Cubic HfCo2Sn from first principles

This crystal was built from HfCo2Sn (Fm-3m) by rearranging the Sn and Hf atoms into a pattern of space group Pm-3m.

Method
The geometry is from PBEsol (VASP, 450 eV cutoff) under symmetry constraints. Values from the machine-learned potential PET-OMat-S follow a separate relaxation.

Computing times, on virtual CPUs of a shared Intel Xeon server
Method | k-points | One run
PBEsol (VASP) | 5×5×5 | not given
MS-B86bl (VASP) | 5×5×5 | not given
r2SCAN (VASP) | 5×5×5 | not given
PET-OMat-S | n/a | under 1 s on 1 CPU
PBEsol+DMFT (w2dynamics) | 6×6×6 | 8 min on 8 CPUs
One run is the wall time to compute the 16-atom cell from scratch, at fixed geometry with those k-points, plus any analysis of its bands, orbitals and charges, which differs between methods. DMFT's k-points and times are for primitive cells, which can have fewer atoms, and one run covers its bands and all the iterations of its loop.

The orbital moments come from the runs for the magnetic anisotropy, which add spin-orbit coupling to each method's collinear density on a finer k-mesh than the one listed (in the first method, 7×7×7), with the spins along a cube axis. The element is Co. Such a moment is a mean over its atoms, is positive along an atom's spin, and counts only what lies near the atom, in a way that differs between programs. In tests, PBEsol's were about right for Ni, but 25 to 40% below the measured ones for Fe and Co. Bulk HfCo2Sn (Pm-3m order) was computed with parallel spins. At its relaxed geometry under PBEsol, one antiparallel start ends about 30 meV per magnetic atom higher, and no other order was tried.

Properties
Property | Method and value
Formation energy (eV/atom) | PBEsol gives −0.305, PET-OMat-S gives −0.273
Spin moment per atom (μB) | PBEsol gives 0.31
Volume per atom (Å³) | PBEsol gives 14.85, PET-OMat-S gives 15.60
Orbital moment of the most magnetic element (μB) | PBEsol gives 0.051

It has no band gap in PBEsol, and the states at the Fermi level are mainly Co d. In GPAW, PBEsol gives a spin moment per atom of 0.37 μB. With 6×6×6 k-points in place of 5×5×5, PBEsol gives a spin moment per atom of 0.34 μB. LDA in the program GPAW disagrees on the spin moment per atom, giving 0.04 μB. r2SCAN in the program VASP disagrees on the spin moment per atom, giving 0.50 μB. Dynamical mean-field theory (PBEsol+DMFT in w2dynamics; U = 7.3 eV and J = 0.88 eV on Co d) describes the paramagnet at 600 K. Such results depend on U and J. The paramagnet is a Fermi liquid. It has a mass enhancement of 1.6 and no large unscreened d moment.

Experiment
A sample of this composition has been made, with a cell that fits Fm-3m (Difalco et al., 2020).

Stability
At 0 K, PET-OMat-S finds no imaginary vibration at the zone centre. In PBEsol another ordering, of space group Fm-3m, lies 142 meV/atom lower.

Structure
data_HfCo2Sn
_symmetry_space_group_name_H-M 'Pm-3m'
_symmetry_Int_Tables_number 221
_cell_length_a 6.194
_cell_length_b 6.194
_cell_length_c 6.194
_cell_angle_alpha 90
_cell_angle_beta 90
_cell_angle_gamma 90
loop_
_atom_site_label
_atom_site_fract_x
_atom_site_fract_y
_atom_site_fract_z
Co1 0.2447 0.2447 0.2447
Sn1 0 0.5 0.5
Hf1 0 0 0
Hf2 0 0 0.5
Sn2 0.5 0.5 0.5